Relaxed structures: Au3AgIn

In Au3AgIn, one In atom in 6 was replaced by Cd or Sn. All runs used one cell of 30 atoms, in which the atoms and the lattice relaxed.

Au3AgIn (P3m1), relaxed in PBE (VASP):
{"group": "P3m1", "cell": {"a": 4.614, "c": 5.711}, "sites": [["Ag", "1a", 0, 0, 0.3424], ["Au", "1a", 0, 0, 0.833], ["Au", "1b", "1/3", "2/3", 0.0189], ["Au", "1c", "2/3", "1/3", 0.1616], ["In", "1c", "2/3", "1/3", 0.644]]}

Cd substituting for In in Au3AgIn (P3m1), 1 in 6, relaxed in PBE (VASP):
{"group": "P31m", "cell": {"a": 7.977, "c": 11.439}, "sites": [["Ag", "3c", 0, 0.3316, 0.1725], ["Ag", "3c", 0, 0.3343, 0.672], ["Au", "1a", 0, 0, 0.0838], ["Au", "1a", 0, 0, 0.5853], ["Au", "2b", "1/3", "2/3", 0.0789], ["Au", "2b", "1/3", "2/3", 0.5782], ["Au", "3c", 0, 0.3354, 0.9167], ["Au", "3c", 0, 0.3397, 0.4178], ["Au", "3c", 0, 0.6684, 0.0097], ["Au", "3c", 0, 0.6724, 0.5077], ["Cd", "1a", 0, 0, 0.3257], ["In", "1a", 0, 0, 0.8253], ["In", "2b", "1/3", "2/3", 0.3188], ["In", "2b", "1/3", "2/3", 0.8197]]}

Sn substituting for In in Au3AgIn (P3m1), 1 in 6, relaxed in PBE (VASP):
{"group": "P31m", "cell": {"a": 7.991, "c": 11.422}, "sites": [["Ag", "3c", 0, 0.3305, 0.6708], ["Ag", "3c", 0, 0.3326, 0.1703], ["Au", "1a", 0, 0, 0.0737], ["Au", "1a", 0, 0, 0.5749], ["Au", "2b", "1/3", "2/3", 0.084], ["Au", "2b", "1/3", "2/3", 0.5846], ["Au", "3c", 0, 0.3267, 0.4157], ["Au", "3c", 0, 0.3305, 0.9163], ["Au", "3c", 0, 0.6598, 0.5101], ["Au", "3c", 0, 0.6632, 0.0099], ["In", "1a", 0, 0, 0.8168], ["In", "2b", "1/3", "2/3", 0.3256], ["In", "2b", "1/3", "2/3", 0.8249], ["Sn", "1a", 0, 0, 0.3167]]}
